Relaxed structures: MoCr2Ge

In MoCr2Ge, every Cr atom was replaced by V, Fe or W. Each began in the structure of MoCr2Ge, and the atoms and the lattice relaxed within its symmetry.

MoV2Ge (Ama2), relaxed in PBEsol (GPAW):
{"group": "Ama2", "cell": {"a": 4.754, "b": 6.769, "c": 6.787}, "sites": [["Ge", "4b", 0.25, 0.259, 0.878], ["Mo", "4b", 0.25, 0.3755, 0.5011], ["V", "4a", 0, 0, 0.6308], ["V", "4b", 0.25, 0.128, 0.2503]]}

MoFe2Ge (Ama2), spin-polarized, relaxed in PBEsol (GPAW):
{"group": "Ama2", "cell": {"a": 4.631, "b": 6.613, "c": 6.651}, "sites": [["Fe", "4a", 0, 0, 0.6313], ["Fe", "4b", 0.25, 0.1318, 0.2532], ["Ge", "4b", 0.25, 0.2686, 0.8776], ["Mo", "4b", 0.25, 0.383, 0.4982]]}

MoW2Ge (Ama2), relaxed in PBEsol (GPAW):
{"group": "Ama2", "cell": {"a": 4.956, "b": 6.963, "c": 6.963}, "sites": [["Ge", "4b", 0.25, 0.2465, 0.8775], ["Mo", "4b", 0.25, 0.3743, 0.5034], ["W", "4a", 0, 0, 0.6257], ["W", "4b", 0.25, 0.124, 0.2536]]}

MoW2Ge (Ama2), held on the lattice of MoCr2Ge, relaxed in r2SCAN (VASP):
{"group": "Ama2", "cell": {"a": 4.658, "b": 6.659, "c": 6.67}, "sites": [["Ge", "4b", 0.25, 0.2478, 0.8776], ["Mo", "4b", 0.25, 0.3747, 0.503], ["W", "4a", 0, 0, 0.6267], ["W", "4b", 0.25, 0.1244, 0.253]]}

MoW2Ge (Ama2), held on the lattice of MoCr2Ge, relaxed in PBEsol (GPAW):
{"group": "Ama2", "cell": {"a": 4.644, "b": 6.629, "c": 6.643}, "sites": [["Ge", "4b", 0.25, 0.2474, 0.8776], ["Mo", "4b", 0.25, 0.3746, 0.503], ["W", "4a", 0, 0, 0.6266], ["W", "4b", 0.25, 0.1244, 0.2529]]}
